Relaxed structures: Nb4O5

In Nb4O5, one Nb atom in 16 was replaced by La or Lu. All runs used one cell of 36 atoms, in which the atoms and the lattice relaxed.

La substituting for Nb in Nb4O5 (P42/nmc), 1 in 16, relaxed in r2SCAN:
36
Lattice="6.7611 -0.0307 4.9065 0 6.6358 4.8625 -6.7611 -0.0307 4.9065" pbc="T T T"
O 0.053 0.032 2.463
Nb 0.012 1.965 3.452
Nb 3.381 1.324 3.868
Nb -3.381 1.562 3.986
O -5.285 1.342 4.861
O -1.476 1.342 4.861
O 1.438 1.383 4.858
O 1.279 5.226 4.949
O 3.381 3.028 5.287
Nb -1.316 3.306 5.884
Nb 1.33 3.262 5.949
Nb 2.011 -0.008 6.239
Nb 4.75 -0.008 6.239
Nb -4.783 0.002 6.36
Nb -1.978 0.002 6.36
O -1.714 4.823 7.205
O -4.821 1.926 7.344
O -1.94 1.926 7.344
O 1.919 4.746 7.315
O 4.842 4.746 7.315
O -0.053 0.001 7.369
O 1.918 1.811 7.395
O 4.843 1.811 7.395
Nb 0.038 4.692 8.346
Nb 6.723 4.692 8.346
Nb -0.012 1.935 8.358
Nb 3.381 5.298 8.704
La -3.381 4.718 8.753
O 3.381 3.275 9.747
O 1.483 5.181 9.729
O 5.278 5.181 9.729
O -1.438 1.352 9.764
O -1.279 5.196 9.856
Nb 1.316 3.275 10.79
Nb -1.33 3.231 10.856
O 1.714 4.792 12.112

La substituting for Nb in Nb4O5 (P42/nmc), 1 in 16, relaxed in PBEsol:
36
Lattice="6.7227 -0.0322 4.8671 0 6.5849 4.821 -6.7227 -0.0322 4.8671" pbc="T T T"
O 0.039 0.029 2.429
Nb 0.015 1.95 3.415
Nb 3.361 1.324 3.839
Nb -3.361 1.51 3.947
O -5.273 1.32 4.819
O -1.449 1.32 4.819
O 1.431 1.372 4.813
O 1.27 5.184 4.913
O 3.361 3.002 5.277
Nb -1.331 3.276 5.807
Nb 1.333 3.237 5.886
Nb 1.991 0.002 6.213
Nb 4.732 0.002 6.213
Nb -4.756 -0.005 6.316
Nb -1.967 -0.005 6.316
O -1.709 4.776 7.141
O -0.039 -0.003 7.296
O 1.901 1.82 7.334
O 4.821 1.82 7.334
O -4.789 1.91 7.276
O -1.934 1.91 7.276
O 1.911 4.704 7.259
O 4.812 4.704 7.259
Nb -0.015 1.918 8.282
Nb 0.037 4.656 8.271
Nb 3.361 5.252 8.648
La -3.361 4.687 8.682
O -1.431 1.339 9.68
O 3.361 3.249 9.708
O 1.472 5.146 9.653
O 5.251 5.146 9.653
O -1.27 5.152 9.78
Nb 1.331 3.244 10.674
Nb -1.333 3.205 10.753
O 1.709 4.744 12.009
Nb -0.037 4.624 13.138

La substituting for Nb in Nb4O5 (P42/nmc), 1 in 16, relaxed in HSE06:
36
Lattice="6.7274 -0.0307 4.8756 0 6.6168 4.8318 -6.7274 -0.0307 4.8756" pbc="T T T"
O 0.057 0.031 2.455
Nb 0.012 1.962 3.432
Nb 3.364 1.318 3.843
Nb -3.364 1.57 3.967
O -5.249 1.34 4.831
O -1.479 1.34 4.831
O 1.434 1.38 4.829
O 1.272 5.214 4.916
O 3.364 3.017 5.249
Nb -1.303 3.297 5.854
Nb 1.318 3.251 5.913
Nb 2.009 -0.011 6.191
Nb 4.718 -0.011 6.191
Nb -4.759 0.006 6.324
Nb -1.968 0.006 6.324
O -1.703 4.813 7.161
O -0.057 0 7.331
O 1.911 1.796 7.349
O 4.817 1.796 7.349
O -4.802 1.917 7.3
O -1.926 1.917 7.3
O 1.903 4.737 7.267
O 4.824 4.737 7.267
Nb -0.012 1.932 8.307
Nb 0.037 4.676 8.294
Nb 6.69 4.676 8.294
Nb 3.364 5.288 8.64
La -3.364 4.703 8.704
O -1.434 1.349 9.704
O 3.364 3.264 9.653
O 1.479 5.162 9.666
O 5.249 5.162 9.666
O -1.272 5.183 9.792
Nb 1.303 3.266 10.73
Nb -1.318 3.221 10.789
O 1.703 4.782 12.036

Lu substituting for Nb in Nb4O5 (P42/nmc), 1 in 16, relaxed in r2SCAN:
36
Lattice="6.6791 -0.0063 4.8636 0 6.6794 4.8544 -6.6791 -0.0063 4.8636" pbc="T T T"
O -0.007 0.011 2.466
Nb 0.001 1.973 3.421
Nb 3.34 1.354 3.841
Nb -3.34 1.579 3.961
O -5.232 1.385 4.837
O -1.447 1.385 4.837
O 1.418 1.427 4.843
O 1.348 5.25 4.895
O 3.34 3.211 4.986
Nb -1.323 3.349 5.873
Nb 1.336 3.326 5.886
Nb 1.995 0.002 6.205
Nb 4.684 0.002 6.205
Nb -4.705 0.013 6.31
Nb -1.974 0.013 6.31
O -4.835 4.795 7.231
O -1.844 4.795 7.231
O 0.007 0.004 7.33
O -4.777 1.924 7.287
O -1.902 1.924 7.287
O 1.927 1.877 7.317
O 4.752 1.877 7.317
O 1.898 4.783 7.282
O 4.781 4.783 7.282
Nb -0.001 1.967 8.284
Nb -0.001 4.721 8.282
Nb 3.34 5.346 8.682
Lu -3.34 5.006 8.777
O -1.418 1.421 9.707
O 3.34 3.336 9.688
O 1.439 5.244 9.692
O 5.24 5.244 9.692
O -1.348 5.244 9.758
Nb -1.336 3.32 10.75
Nb 1.323 3.343 10.737
Nb 0.001 4.715 13.145

Lu substituting for Nb in Nb4O5 (P42/nmc), 1 in 16, relaxed in PBEsol:
36
Lattice="6.65 -0.0087 4.8252 0 6.6258 4.8128 -6.65 -0.0087 4.8252" pbc="T T T"
Nb 1.957 0.017 1.444
O -0.006 0.008 2.428
Nb 0.003 1.958 3.388
Nb 3.325 1.346 3.814
Nb -3.325 1.533 3.925
O -5.226 1.363 4.801
O -1.424 1.363 4.801
O 1.414 1.411 4.799
O 1.333 5.212 4.858
O 3.325 3.184 4.978
Nb -1.333 3.318 5.799
Nb 1.337 3.296 5.824
Nb 1.979 0.005 6.179
Nb 4.671 0.005 6.179
Nb -1.957 0.008 6.269
O -4.751 1.912 7.226
O -1.899 1.912 7.226
O -4.811 4.749 7.169
O -1.839 4.749 7.169
O 1.892 4.736 7.225
O 4.758 4.736 7.225
O 0.006 -0.001 7.254
O 1.913 1.873 7.255
O 4.737 1.873 7.255
Nb -0.003 1.95 8.213
Nb -0.001 4.68 8.207
Nb 3.325 5.295 8.622
Lu -3.325 4.974 8.712
O -1.414 1.403 9.624
O 3.325 3.311 9.644
O 1.429 5.205 9.614
O 5.221 5.205 9.614
O -1.333 5.203 9.683
Nb -1.337 3.288 10.649
Nb 1.333 3.309 10.624
Nb 0.001 4.671 13.032

Lu substituting for Nb in Nb4O5 (P42/nmc), 1 in 16, relaxed in HSE06:
36
Lattice="6.6216 -0.0077 4.8342 0 6.6942 4.8232 -6.6216 -0.0077 4.8342" pbc="T T T"
O -0.021 0.012 2.541
Nb 0 1.967 3.381
Nb 3.311 1.356 3.838
Nb -3.311 1.563 3.937
O -5.176 1.395 4.806
O -1.445 1.395 4.806
O 1.399 1.439 4.819
O 3.311 3.205 4.921
O 1.323 5.25 4.868
Nb -1.313 3.351 5.849
Nb 1.314 3.335 5.859
Nb 1.989 0.003 6.15
Nb 4.633 0.003 6.15
Nb -4.634 0.014 6.267
Nb -1.987 0.014 6.267
O -4.736 1.921 7.245
O -1.885 1.921 7.245
O -4.81 4.81 7.175
O -1.812 4.81 7.175
O 1.881 4.806 7.229
O 4.74 4.806 7.229
O 1.907 1.88 7.264
O 4.715 1.88 7.264
O 0.021 0.004 7.375
Nb 0 1.959 8.215
Nb 0 4.744 8.225
Nb 3.311 5.358 8.634
Lu -3.311 5.012 8.716
O 3.311 3.338 9.529
O 1.431 5.242 9.638
O 5.19 5.242 9.638
O -1.399 1.431 9.653
O -1.323 5.243 9.702
Nb -1.314 3.328 10.693
Nb 1.313 3.344 10.683
Nb 0 4.736 13.059

Lu substituting for Nb in Nb4O5 (P42/nmc), 1 in 16, relaxed in HISS:
36
Lattice="6.5825 -0.007 4.8283 0 6.7013 4.8183 -6.5825 -0.007 4.8283" pbc="T T T"
O -0.021 0.013 2.568
Nb 0 1.967 3.377
Nb 3.291 1.36 3.835
Nb -3.291 1.555 3.925
O -5.141 1.402 4.801
O -1.441 1.402 4.801
O 1.388 1.442 4.817
O 3.291 3.201 4.884
O 1.313 5.255 4.863
Nb -1.303 3.354 5.847
Nb 1.299 3.34 5.855
Nb 1.983 0.006 6.142
Nb 4.6 0.006 6.142
Nb -4.599 0.015 6.256
Nb -1.984 0.015 6.256
O -4.708 1.919 7.237
O -1.875 1.919 7.237
O -4.79 4.819 7.165
O -1.793 4.819 7.165
O 1.871 4.814 7.219
O 4.712 4.814 7.219
O 1.892 1.884 7.251
O 4.69 1.884 7.251
O 0.021 0.006 7.397
Nb 0 1.96 8.205
Nb 0.002 4.755 8.222
Nb 3.291 5.358 8.626
Lu -3.291 5.021 8.699
O 3.291 3.343 9.482
O -1.388 1.435 9.645
O 1.426 5.247 9.631
O 5.157 5.247 9.631
O -1.313 5.248 9.691
Nb -1.299 3.333 10.683
Nb 1.303 3.347 10.676
Nb -0.002 4.748 13.05
